Relaxed structures: SnSiGe2

The amount of As in SnSiGe2 was varied, by putting it in place of one Ge atom (site 2 of 6) in cells of 24 and 12 atoms. In each cell the atoms and the lattice relaxed.

As substituting for Ge (site 2 of 6) in SnSiGe2 (Pm), 8.33% As, relaxed in PBE (GPAW):
24
Lattice="0 -8.4001 0 7.2772 -4.2001 -0.0073 -0.0103 4.2001 10.1961" pbc="T T T"
Sn 0.021 -8.4 0.002
Sn 3.608 -6.291 0.077
Sn 3.608 -2.109 0.077
Ge 6.079 -10.496 0.961
Ge 6.079 -6.304 0.961
Ge 2.408 -8.4 1.065
Ge 2.4 -4.2 1.075
Si 6.107 -6.256 3.389
Si 6.107 -2.145 3.389
Si 2.408 -4.2 3.484
Si 2.36 0 3.481
As 4.851 -8.4 4.035
Ge 4.85 -4.2 4.079
Ge 1.214 -6.299 4.258
Ge 1.214 -2.101 4.258
Sn 4.84 -8.4 6.735
Si 1.204 -6.306 6.719
Sn 4.855 -4.2 6.725
Si 1.204 -2.094 6.719
Ge 0.133 -4.2 7.508
Ge 0.128 0 7.524
Ge 3.486 -6.288 7.587
Ge 3.486 -2.112 7.587
Sn 0.019 0 10.194

As substituting for Ge (site 2 of 6) in SnSiGe2 (Pm), 16.7% As, relaxed in PBE (GPAW):
12
Lattice="0 -4.2369 0 -7.3196 0 0.002 0.0028 0 -10.0864" pbc="T T T"
Sn -7.299 0 -10.062
Sn -3.683 -2.118 -10.003
Ge -1.203 -2.118 -9.116
Ge -4.895 0 -9.028
Si -1.158 -2.118 -6.689
Si -4.948 0 -6.614
As -2.423 0 -6.117
Ge -6.105 -2.118 -5.877
Si -6.103 -2.118 -3.432
Sn -2.427 0 -3.432
Ge -7.172 0 -2.656
Ge -3.801 -2.118 -2.608
